Relaxed structures: MgCo2B2

In MgCo2B2, one Mg atom in 5 was replaced by Li or In. All runs used one cell of 25 atoms, in which the atoms and the lattice relaxed.

MgCo2B2 (I4/mmm), relaxed in GAM (VASP):
{"group": "I4/mmm", "cell": {"a": 3.441, "c": 8.065}, "sites": [["B", "4e", 0, 0, 0.3877], ["Co", "4d", 0, 0.5, 0.25], ["Mg", "2a", 0, 0, 0]]}

Li substituting for Mg in MgCo2B2 (I4/mmm), 1 in 5, relaxed in r2SCAN (VASP):
{"group": "I4/m", "cell": {"a": 7.666, "c": 8.108}, "sites": [["B", "4e", 0, 0, 0.3796], ["B", "16i", 0.1005, 0.2997, 0.1185], ["Co", "4d", 0, 0.5, 0.25], ["Co", "16i", 0.0995, 0.8005, 0.2489], ["Li", "2a", 0, 0, 0], ["Mg", "8h", 0.1011, 0.2998, 0.5]]}

Li substituting for Mg in MgCo2B2 (I4/mmm), 1 in 5, relaxed in PBEsol (VASP):
{"group": "I4/m", "cell": {"a": 7.644, "c": 8.09}, "sites": [["B", "4e", 0, 0, 0.3811], ["B", "16i", 0.1005, 0.2995, 0.1173], ["Co", "4d", 0, 0.5, 0.25], ["Co", "16i", 0.0995, 0.8005, 0.2488], ["Li", "2a", 0, 0, 0], ["Mg", "8h", 0.1008, 0.2998, 0.5]]}

Li substituting for Mg in MgCo2B2 (I4/mmm), 1 in 5, relaxed in GAM (VASP):
{"group": "I4/m", "cell": {"a": 7.681, "c": 8.037}, "sites": [["B", "4e", 0, 0, 0.3867], ["B", "16i", 0.1001, 0.299, 0.1124], ["Co", "4d", 0, 0.5, 0.25], ["Co", "16i", 0.0997, 0.8004, 0.2491], ["Li", "2a", 0, 0, 0], ["Mg", "8h", 0.0986, 0.2991, 0.5]]}

In substituting for Mg in MgCo2B2 (I4/mmm), 1 in 5, relaxed in r2SCAN (VASP):
{"group": "I4/m", "cell": {"a": 7.723, "c": 8.145}, "sites": [["B", "4e", 0, 0, 0.3829], ["B", "16i", 0.1024, 0.3055, 0.1176], ["Co", "4d", 0, 0.5, 0.25], ["Co", "16i", 0.0998, 0.7997, 0.2481], ["In", "2a", 0, 0, 0], ["Mg", "8h", 0.0979, 0.2967, 0.5]]}

In substituting for Mg in MgCo2B2 (I4/mmm), 1 in 5, relaxed in PBEsol (VASP):
{"group": "I4/m", "cell": {"a": 7.706, "c": 8.116}, "sites": [["B", "4e", 0, 0, 0.3832], ["B", "16i", 0.1024, 0.3053, 0.1172], ["Co", "4d", 0, 0.5, 0.25], ["Co", "16i", 0.0998, 0.7998, 0.2479], ["In", "2a", 0, 0, 0], ["Mg", "8h", 0.0982, 0.297, 0.5]]}

In substituting for Mg in MgCo2B2 (I4/mmm), 1 in 5, relaxed in GAM (VASP):
{"group": "I4/m", "cell": {"a": 7.725, "c": 8.074}, "sites": [["B", "4e", 0, 0, 0.3878], ["B", "16i", 0.1011, 0.3033, 0.1127], ["Co", "4d", 0, 0.5, 0.25], ["Co", "16i", 0.1, 0.7996, 0.2494], ["In", "2a", 0, 0, 0], ["Mg", "8h", 0.1011, 0.2992, 0.5]]}
